Orthorhombic TbSm2Mn2Ge3 from first principles

The starting structure is that of Tb3Ir2Ge3 (Cmcm), with the Tb on one of its sites replaced by Sm, and Ir replaced by Mn.

Method
VASP relaxed the atoms and the lattice in PBE, with PBE PAW potentials (Mn_pv, Ge_d, Sm_3, Tb_3), a 520 eV cutoff, Gaussian smearing of 0.1 eV and 7×7×2 k-points along the computed cell's own vectors. The spins are collinear and spin–orbit coupling is left out, so no moment has an orbital part. An atom's moment is the part within a sphere round it, so the atoms' moments needn't add up to the cell's. In a test, such moments on V to Ni lay typically 0.2 to 0.4 μB from measured ordered moments. In a test, a search of spin orders like the one below ended with antiparallel spins for three in four known antiferromagnets, and with parallel ones for seven in eight ferromagnets.

Computing times, on virtual CPUs of a shared Intel Xeon server
Method | k-points | Work | Runs | Total CPU time
PBE (VASP) | 7×7×2 | 1 cell of 16 atoms, relaxed | 10 | 10 h
A total includes any relaxation, mostly from another method's geometry, and further runs for band edges, spin states, other properties or references, whose cells and meshes can differ.

The 4f electrons of Sm are frozen in the core, as in Sm³⁺, so no computed moment includes theirs. By Hund's rules the free ion has 0.71 μB, from spin and orbit together, and a crystal's field can lower that. The 4f electrons of Tb are frozen in the core, as in Tb³⁺, so no computed moment includes theirs. By Hund's rules the free ion has 9 μB, from spin and orbit together, and a crystal's field can lower that. The PBE formation energy is against the pure elements, each relaxed by the same method, and has no fitted corrections. In a test on known compounds, such values lay typically 0.05 eV per atom from measured enthalpies, and over 0.18 in one case of ten. It doesn't show whether the crystal is stable against other compounds.

Results
Net spin moment of the 16-atom cell, without the 4f electrons of Sm and Tb: PBE gives 0.00 μB
Formation energy: PBE gives −0.603 eV/atom
Volume: PBE gives 21.16 Å³ per atom

In PBE the state given has antiparallel spins that cancel, and no gap or one of under 0.1 eV. Its spins started with sizes of 4 μB on Mn. The crystal was first relaxed from a start with parallel spins, and two other patterns of signs were then tried at that geometry. The lower lay 30 meV per atom of Mn below the first state, so it was relaxed in its turn and is the one given. The first had parallel spins, with a net moment of 12.14 μB for this cell. An order that wasn't tried may lie lower. The relaxation kept the symmetry of the atoms and their starting spins. Any distortions of under 0.02 Å were then averaged out.

Structure
The crystal is orthorhombic (Cmcm). Its 16-atom cell in fractional coordinates:
a, b, c = 5.979, 5.979, 14.198 Å; α, β, γ = 90°, 90°, 138.16°
Mn 0.7813 0.2187 0.4158
Mn 0.2187 0.7813 0.5842
Mn 0.7813 0.2187 0.0842
Mn 0.2187 0.7813 0.9158
Ge 0.6162 0.3838 0.9582
Ge 0.3838 0.6162 0.0418
Ge 0.6162 0.3838 0.5418
Ge 0.3838 0.6162 0.4582
Ge 0.3324 0.6676 0.75
Ge 0.6676 0.3324 0.25
Sm 0.9268 0.0732 0.8852
Sm 0.0732 0.9268 0.1148
Sm 0.9268 0.0732 0.6148
Sm 0.0732 0.9268 0.3852
Tb 0.6434 0.3566 0.75
Tb 0.3566 0.6434 0.25

Spin moments in μB, without the 4f electrons of Sm and Tb, in the same order of atoms:
PBE: 3.16 −3.16 −3.16 3.16 0.00 0.00 0.00 0.00 0.00 0.00 −0.04 0.04 0.04 −0.04 0.00 0.00